Computed properties of Pt2Ga3Sn (R3m)

This crystal was modelled from Pt2In3Sn (R3m; itself made from PtIn2 by substitution) by replacing In by Ga.

Method
Structure relaxed by PBE in the program VASP. Relaxed separately: the machine-learned potential PET-MAD-S 1.6.

Computing times, on virtual CPUs of a shared server
Method | k-points | One run
PBE (VASP) | 10×10×10 | 3.4 min on 2 CPUs
PET-MAD-S 1.6 | n/a | under 1 s on 1 CPU
One run is the wall time to compute the 6-atom cell from scratch, at fixed geometry with those k-points, plus any analysis of its bands, orbitals and charges, which differs between methods.

The density of states is a broadened average over interpolated bands, and can be 20% or more from the value at the Fermi level itself.

Structure
data_Pt2Ga3Sn
_symmetry_space_group_name_H-M 'R3m'
_symmetry_Int_Tables_number 160
_cell_length_a 4.339
_cell_length_b 4.339
_cell_length_c 21.606
_cell_angle_alpha 90
_cell_angle_beta 90
_cell_angle_gamma 120
loop_
_atom_site_label
_atom_site_fract_x
_atom_site_fract_y
_atom_site_fract_z
Ga1 0 0 0.3693
Ga2 0 0 0.8792
Ga3 0 0 0.6248
Sn1 0 0 0.1242
Pt1 0 0 0.9981
Pt2 0 0 0.5044

Stability
At 0 K, PET-MAD-S 1.6 finds no imaginary vibration in a supercell of 24 atoms.

Properties
Formation energy (eV/atom): PBE gives −0.536, PET-MAD-S 1.6 gives −0.581
Volume per atom (Å³): PBE gives 19.57, PET-MAD-S 1.6 gives 18.70
Bulk modulus (GPa): PET-MAD-S 1.6 gives 102
Density of states at E_F (states/eV per atom): PBE gives 0.39

It has no band gap in PBE.